Relaxed structures: MgTiO3

A uniaxial stress strained MgTiO3 along [0001]. Positive strain is tensile. The atoms and the rest of the lattice relaxed, so that the only stress is the imposed one.

MgTiO3 (R-3), relaxed in HSE06 (VASP):
{"group": "R-3", "cell": {"a": 5.043, "c": 13.868}, "sites": [["Mg", "6c", 0, 0, 0.145], ["O", "18f", 0.0176, 0.6451, 0.9204], ["Ti", "6c", 0, 0, 0.3553]]}

MgTiO3 (R-3), -1.5% uniaxial strain along [0001], relaxed in HSE06 (VASP):
{"group": "R-3", "cell": {"a": 5.057, "c": 13.659}, "sites": [["Mg", "6c", 0, 0, 0.1442], ["O", "18f", 0.0181, 0.6453, 0.9201], ["Ti", "6c", 0, 0, 0.3556]]}

MgTiO3 (R-3), -1.5% uniaxial strain along [0001], relaxed in PBEsol (Quantum ESPRESSO):
{"group": "R-3", "cell": {"a": 5.067, "c": 13.658}, "sites": [["Mg", "6c", 0, 0, 0.144], ["O", "18f", 0.0183, 0.3731, 0.9198], ["Ti", "6c", 0, 0, 0.356]]}

MgTiO3 (R-3), -3% uniaxial strain along [0001], relaxed in HSE06 (VASP):
{"group": "R-3", "cell": {"a": 5.071, "c": 13.451}, "sites": [["Mg", "6c", 0, 0, 0.1433], ["O", "18f", 0.0187, 0.6456, 0.9198], ["Ti", "6c", 0, 0, 0.3559]]}

MgTiO3 (R-3), -3% uniaxial strain along [0001], relaxed in PBEsol (Quantum ESPRESSO):
{"group": "R-3", "cell": {"a": 5.083, "c": 13.45}, "sites": [["Mg", "6c", 0, 0, 0.1431], ["O", "18f", 0.0188, 0.3734, 0.9195], ["Ti", "6c", 0, 0, 0.3564]]}

MgTiO3 (R-3), -4.5% uniaxial strain along [0001], relaxed in HSE06 (VASP):
{"group": "R-3", "cell": {"a": 5.086, "c": 13.243}, "sites": [["Mg", "6c", 0, 0, 0.1424], ["O", "18f", 0.0192, 0.6459, 0.9195], ["Ti", "6c", 0, 0, 0.3564]]}

MgTiO3 (R-3), -4.5% uniaxial strain along [0001], relaxed in PBEsol (Quantum ESPRESSO):
{"group": "R-3", "cell": {"a": 5.099, "c": 13.242}, "sites": [["Mg", "6c", 0, 0, 0.1422], ["O", "18f", 0.0194, 0.3737, 0.9193], ["Ti", "6c", 0, 0, 0.3569]]}

MgTiO3 (R-3), -4.5% uniaxial strain along [0001], other dimensions held, relaxed in HSE06 (VASP):
{"group": "R-3", "cell": {"a": 5.043, "c": 13.243}, "sites": [["Mg", "6c", 0, 0, 0.1429], ["O", "18f", 0.0196, 0.3136, 0.2527], ["Ti", "6c", 0, 0, 0.3562]]}

MgTiO3 (R-3), -4.5% uniaxial strain along [0001], other dimensions held, relaxed in PBEsol (Quantum ESPRESSO):
{"group": "R-3", "cell": {"a": 5.052, "c": 13.242}, "sites": [["Mg", "6c", 0, 0, 0.1427], ["O", "18f", 0.0197, 0.3134, 0.2524], ["Ti", "6c", 0, 0, 0.3567]]}
